Crystal record: BiInTeS2 (Pm)

BiInTeS2 was modelled from BiInSe3 (R3m) by replacing Se by S, then replacing 33.3% of the S by Te in an ordered pattern.

Method
rVV10: plane-wave DFT (our DFT code), gave the structure
HSE06+D3(BJ): hybrid DFT (our DFT code), relaxed for itself

Computing times, on virtual CPUs of a shared AMD EPYC server
Method | k-points | One run
rVV10 (our DFT code) | 7×4×3 | 61 s on 1 CPU
r2SCAN+D3(BJ) (VASP) | 7×4×3 | not given
SCAN+rVV10 (VASP) | 7×4×3 | not given
HSE06+D3(BJ) (our DFT code) | 4×3×2 | 2.1 min on 1 CPU
One run is the wall time to compute the 10-atom cell from scratch, at fixed geometry with those k-points, plus any analysis of its bands, orbitals and charges, which differs between methods. Semilocal runs correct the energies, forces and stresses of HSE06+D3(BJ) (our DFT code) for a coarse k-mesh, and a single run's time leaves them out.

Spin-orbit coupling is left out of the properties listed below, though the crystal holds Bi and Te. The formation energy's elemental references include the S8 molecule. HSE06+D3(BJ) (our DFT code): In tests on layered crystals, this functional made a layer's own lattice about 1% too small, and put the layers about 3% too close. The HSE06+D3(BJ) k-mesh is coarse, which can put its gap about 0.1 eV off. The geometry comes from the rVV10 functional, which tends to make lattice constants too large, by up to about 3%.

Structure
data_BiInTeS2
_symmetry_space_group_name_H-M 'Pm'
_symmetry_Int_Tables_number 6
_cell_length_a 7.16
_cell_length_b 4.059
_cell_length_c 9.893
_cell_angle_alpha 90
_cell_angle_beta 101.12
_cell_angle_gamma 90
loop_
_atom_site_label
_atom_site_fract_x
_atom_site_fract_y
_atom_site_fract_z
S1 0.8788 0.5 0.1545
Te1 0.391 0 0.2131
S2 0.1271 0.5 0.8052
Te2 0.6169 0 0.7863
S3 0.8435 0 0.4718
S4 0.3113 0.5 0.4809
In1 0.1924 0 0.623
In2 0.6794 0.5 0.5717
Bi1 0.0026 0 0.0074
Bi2 0.5002 0.5 0.0156

Properties
Band gap (eV): rVV10 gives 0.46, HSE06+D3(BJ) gives 1.02
Formation energy (eV/atom): rVV10 gives −0.406, HSE06+D3(BJ) gives −0.478
Volume per atom (Å³): rVV10 gives 28.21, HSE06+D3(BJ) gives 25.67
Bulk modulus (GPa): rVV10 gives 34

In rVV10 the gap is indirect; the valence edge is mainly Te p and S p; the conduction edge is mainly Bi p, In s and S p.

Stability
At 0 K, rVV10 finds no imaginary vibration at the zone centre. Its rVV10 energy of mixing from BiInS3 and BiInTe3 in the R3m structure is +47 meV/atom.